Relaxed structures: Ti4IrCo

In Ti4IrCo, one Ti atom in 16 (next to 4 Co, 1 Ir and 9 Ti) was replaced by Mg, Hf or W. All runs used one cell of 24 atoms, in which the atoms and the lattice relaxed.

Ti4IrCo (P4/mmm), spin-polarized, relaxed in HSE06:
{"group": "P4/mmm", "cell": {"a": 3.03, "c": 9.764}, "sites": [["Co", "1a", 0, 0, 0], ["Ir", "1d", 0.5, 0.5, 0.5], ["Ti", "2g", 0, 0, 0.3359], ["Ti", "2h", 0.5, 0.5, 0.1539]]}

Mg substituting for Ti (next to 4 Co, 1 Ir and 9 Ti) in Ti4IrCo (P4/mmm), 1 in 16, spin-polarized, relaxed in r2SCAN:
{"group": "I4mm", "cell": {"a": 6.072, "c": 19.505}, "sites": [["Co", "8c", 0.2437, 0.2437, 0.7487], ["Ir", "2a", 0, 0, 0.5022], ["Ir", "2a", 0, 0, 0.9995], ["Ir", "4b", 0, 0.5, 0.0006], ["Mg", "2a", 0, 0, 0.3206], ["Ti", "2a", 0, 0, 0.1734], ["Ti", "2a", 0, 0, 0.6742], ["Ti", "2a", 0, 0, 0.8281], ["Ti", "4b", 0, 0.5, 0.1737], ["Ti", "4b", 0, 0.5, 0.3236], ["Ti", "8c", 0.2483, 0.2483, 0.9193], ["Ti", "8c", 0.2496, 0.2496, 0.0836]]}

Mg substituting for Ti (next to 4 Co, 1 Ir and 9 Ti) in Ti4IrCo (P4/mmm), 1 in 16, spin-polarized, relaxed in PBEsol:
{"group": "I4mm", "cell": {"a": 6.001, "c": 19.25}, "sites": [["Co", "8c", 0.2419, 0.2419, 0.7474], ["Ir", "2a", 0, 0, 0.0005], ["Ir", "2a", 0, 0, 0.5029], ["Ir", "4b", 0, 0.5, 0.0007], ["Mg", "2a", 0, 0, 0.3217], ["Ti", "2a", 0, 0, 0.1748], ["Ti", "2a", 0, 0, 0.6741], ["Ti", "2a", 0, 0, 0.8273], ["Ti", "4b", 0, 0.5, 0.1743], ["Ti", "4b", 0, 0.5, 0.3256], ["Ti", "8c", 0.2489, 0.2489, 0.084], ["Ti", "8c", 0.2498, 0.2498, 0.4179]]}

Mg substituting for Ti (next to 4 Co, 1 Ir and 9 Ti) in Ti4IrCo (P4/mmm), 1 in 16, spin-polarized, relaxed in HSE06:
{"group": "I4mm", "cell": {"a": 6.054, "c": 19.759}, "sites": [["Co", "8c", 0.2448, 0.2448, 0.7489], ["Ir", "2a", 0, 0, 0.5021], ["Ir", "2a", 0, 0, 0.9992], ["Ir", "4b", 0, 0.5, 0.0005], ["Mg", "2a", 0, 0, 0.3212], ["Ti", "2a", 0, 0, 0.172], ["Ti", "2a", 0, 0, 0.6736], ["Ti", "2a", 0, 0, 0.8295], ["Ti", "4b", 0, 0.5, 0.173], ["Ti", "4b", 0, 0.5, 0.324], ["Ti", "8c", 0.2484, 0.2484, 0.92], ["Ti", "8c", 0.2498, 0.2498, 0.0829]]}

Hf substituting for Ti (next to 4 Co, 1 Ir and 9 Ti) in Ti4IrCo (P4/mmm), 1 in 16, spin-polarized, relaxed in r2SCAN:
{"group": "I4mm", "cell": {"a": 6.088, "c": 19.512}, "sites": [["Co", "8c", 0.2452, 0.2452, 0.7481], ["Hf", "2a", 0, 0, 0.325], ["Ir", "2a", 0, 0, 0.0013], ["Ir", "2a", 0, 0, 0.5005], ["Ir", "4b", 0, 0.5, 0.0012], ["Ti", "2a", 0, 0, 0.1719], ["Ti", "2a", 0, 0, 0.6732], ["Ti", "2a", 0, 0, 0.8264], ["Ti", "4b", 0, 0.5, 0.1734], ["Ti", "4b", 0, 0.5, 0.3266], ["Ti", "8c", 0.2478, 0.2478, 0.9191], ["Ti", "8c", 0.2496, 0.2496, 0.5827]]}

Hf substituting for Ti (next to 4 Co, 1 Ir and 9 Ti) in Ti4IrCo (P4/mmm), 1 in 16, spin-polarized, relaxed in PBEsol:
{"group": "I4mm", "cell": {"a": 6.023, "c": 19.254}, "sites": [["Co", "8c", 0.2443, 0.2443, 0.7481], ["Hf", "2a", 0, 0, 0.3242], ["Ir", "2a", 0, 0, 0.0014], ["Ir", "2a", 0, 0, 0.5005], ["Ir", "4b", 0, 0.5, 0.0011], ["Ti", "2a", 0, 0, 0.172], ["Ti", "2a", 0, 0, 0.6735], ["Ti", "2a", 0, 0, 0.8264], ["Ti", "4b", 0, 0.5, 0.1737], ["Ti", "4b", 0, 0.5, 0.3264], ["Ti", "8c", 0.2478, 0.2478, 0.9182], ["Ti", "8c", 0.2496, 0.2496, 0.5836]]}

Hf substituting for Ti (next to 4 Co, 1 Ir and 9 Ti) in Ti4IrCo (P4/mmm), 1 in 16, spin-polarized, relaxed in HSE06:
{"group": "I4mm", "cell": {"a": 6.08, "c": 19.694}, "sites": [["Co", "8c", 0.2454, 0.2454, 0.748], ["Hf", "2a", 0, 0, 0.3259], ["Ir", "2a", 0, 0, 0.0013], ["Ir", "2a", 0, 0, 0.5004], ["Ir", "4b", 0, 0.5, 0.0011], ["Ti", "2a", 0, 0, 0.1713], ["Ti", "2a", 0, 0, 0.6723], ["Ti", "2a", 0, 0, 0.8272], ["Ti", "4b", 0, 0.5, 0.1725], ["Ti", "4b", 0, 0.5, 0.3276], ["Ti", "8c", 0.2476, 0.2476, 0.9197], ["Ti", "8c", 0.2495, 0.2495, 0.5821]]}

W substituting for Ti (next to 4 Co, 1 Ir and 9 Ti) in Ti4IrCo (P4/mmm), 1 in 16, spin-polarized, relaxed in r2SCAN:
{"group": "I4mm", "cell": {"a": 6.062, "c": 19.381}, "sites": [["Co", "8c", 0.2482, 0.2482, 0.2512], ["Ir", "2a", 0, 0, 0.4995], ["Ir", "2a", 0, 0, 0.9999], ["Ir", "4b", 0, 0.5, 0.4992], ["Ti", "2a", 0, 0, 0.1739], ["Ti", "2a", 0, 0, 0.6728], ["Ti", "2a", 0, 0, 0.8252], ["Ti", "4b", 0, 0.5, 0.1733], ["Ti", "4b", 0, 0.5, 0.3258], ["Ti", "8c", 0.2489, 0.2489, 0.917], ["Ti", "8c", 0.25, 0.25, 0.0824], ["W", "2a", 0, 0, 0.3297]]}

W substituting for Ti (next to 4 Co, 1 Ir and 9 Ti) in Ti4IrCo (P4/mmm), 1 in 16, spin-polarized, relaxed in PBEsol:
{"group": "I4mm", "cell": {"a": 6.005, "c": 19.093}, "sites": [["Co", "8c", 0.2494, 0.2494, 0.251], ["Ir", "2a", 0, 0, 0], ["Ir", "2a", 0, 0, 0.4997], ["Ir", "4b", 0, 0.5, 0.4995], ["Ti", "2a", 0, 0, 0.1744], ["Ti", "2a", 0, 0, 0.6729], ["Ti", "2a", 0, 0, 0.8251], ["Ti", "4b", 0, 0.5, 0.1736], ["Ti", "4b", 0, 0.5, 0.3252], ["Ti", "8c", 0.2492, 0.2492, 0.9162], ["Ti", "8c", 0.2498, 0.2498, 0.0835], ["W", "2a", 0, 0, 0.3286]]}

W substituting for Ti (next to 4 Co, 1 Ir and 9 Ti) in Ti4IrCo (P4/mmm), 1 in 16, spin-polarized, relaxed in HSE06 (doubtful):
{"group": "I4mm", "cell": {"a": 6.042, "c": 19.649}, "sites": [["Co", "8c", 0.2481, 0.2481, 0.2512], ["Ir", "2a", 0, 0, 0.4991], ["Ir", "2a", 0, 0, 0.9999], ["Ir", "4b", 0, 0.5, 0.499], ["Ti", "2a", 0, 0, 0.1728], ["Ti", "2a", 0, 0, 0.6721], ["Ti", "2a", 0, 0, 0.826], ["Ti", "4b", 0, 0.5, 0.1724], ["Ti", "4b", 0, 0.5, 0.3268], ["Ti", "8c", 0.2481, 0.2481, 0.9179], ["Ti", "8c", 0.2497, 0.2497, 0.5815], ["W", "2a", 0, 0, 0.3311]]}
